Computed properties of InBiOTe (P4/nmm)

This crystal was derived from AgBiOTe (P4/nmm; itself made from BiCuSeO by substitution) by replacing Ag by In.

How was it computed?
The geometry is from PBEsol (GPAW, 800 eV cutoff) under symmetry constraints. Values from the machine-learned potential SevenNet-l3i5 follow a separate relaxation.

Computing times, on virtual CPUs of a shared server
Method | k-points | One run
PBEsol (GPAW) | 9×9×4 | 3.4 min on 4 CPUs
revTPSS (VASP) | 9×9×4 | not given
SevenNet-l3i5 | n/a | under 1 s on 1 CPU
One run is the wall time to compute the 8-atom cell from scratch, at fixed geometry with those k-points, plus any analysis of its bands, orbitals and charges, which differs between methods.

A machine-learned potential finds that this structure, once disturbed, distorts and gains at least 72 meV per atom. The density of states is a broadened average over interpolated bands, and can be 20% or more from the value at the Fermi level itself.

Where are the atoms?
The crystal is tetragonal, P4/nmm (No. 129, origin choice 1), with a = 4.053 Å, c = 11.417 Å. Its sites are O 2a (0, 0, 0); In 2b (0, 0, 1/2); Te 2c (0, 1/2, 0.2662); Bi 2c (1/2, 0, 0.1051).

What is known of its stability?
At 0 K, SevenNet-l3i5 finds it unstable, with imaginary vibration at the zone centre (down to 51i cm⁻¹).

What does the calculation predict?
Formation energy (eV/atom): PBEsol gives −0.522, SevenNet-l3i5 gives −0.540
Volume per atom (Å³): PBEsol gives 23.45, SevenNet-l3i5 gives 24.54
Density of states at E_F (states/eV per atom): PBEsol gives 0.41

It has no band gap in PBEsol, and the states at the Fermi level are mainly Te p.